Monoclinic SnGe4S5 from first principles

SnGe4S5 was derived from SnGe4Se5 (C2/m) by replacing Se by S.

We optimised the atoms and lattice with plane-wave PBEsol in GPAW, keeping the symmetry. For comparison we relaxed it with the machine-learned potential SevenNet-l3i5.

Computing times, on virtual CPUs of a shared Intel Xeon server
Method | k-points | One run
PBEsol (GPAW) | 7×7×7 | 9.2 min on 8 CPUs
SevenNet-l3i5 | n/a | under 1 s on 1 CPU
One run is the wall time to compute the 10-atom cell from scratch, at fixed geometry with those k-points, plus any analysis of its bands, orbitals and charges, which differs between methods.

A machine-learned potential finds that this structure, once disturbed, distorts and gains at least 38 meV per atom. The formation energy's elemental references include the S8 molecule.

Method | Formation energy (eV/atom) | Volume per atom (Å³)
PBEsol | −0.322 | 19.92
SevenNet-l3i5 | −0.234 | 21.33

It has no band gap in PBEsol.

At 0 K, SevenNet-l3i5 finds it unstable, with imaginary vibration at the zone centre (down to 101i cm⁻¹).

The crystal is monoclinic (C2/m). Its primitive cell in extended XYZ format, in Å:
10
Lattice="0 -3.8255 0 -6.3602 1.9128 0.0068 -1.7255 1.9128 -8.1845" pbc="T T T"
Ge -2.902 -1.913 -1.676
Ge -5.184 1.913 -6.502
Ge -5.783 0 -3.318
Ge -2.303 0 -4.859
S -4.043 1.913 -4.089
S -6.935 0 -5.629
S -1.151 0 -2.549
S -3.589 0 -7.319
S -4.497 0 -0.859
Sn 0 0 0

Sn has 6 S at 2.80 to 2.81 Å; Ge has 6 S at 2.58 to 2.78 Å.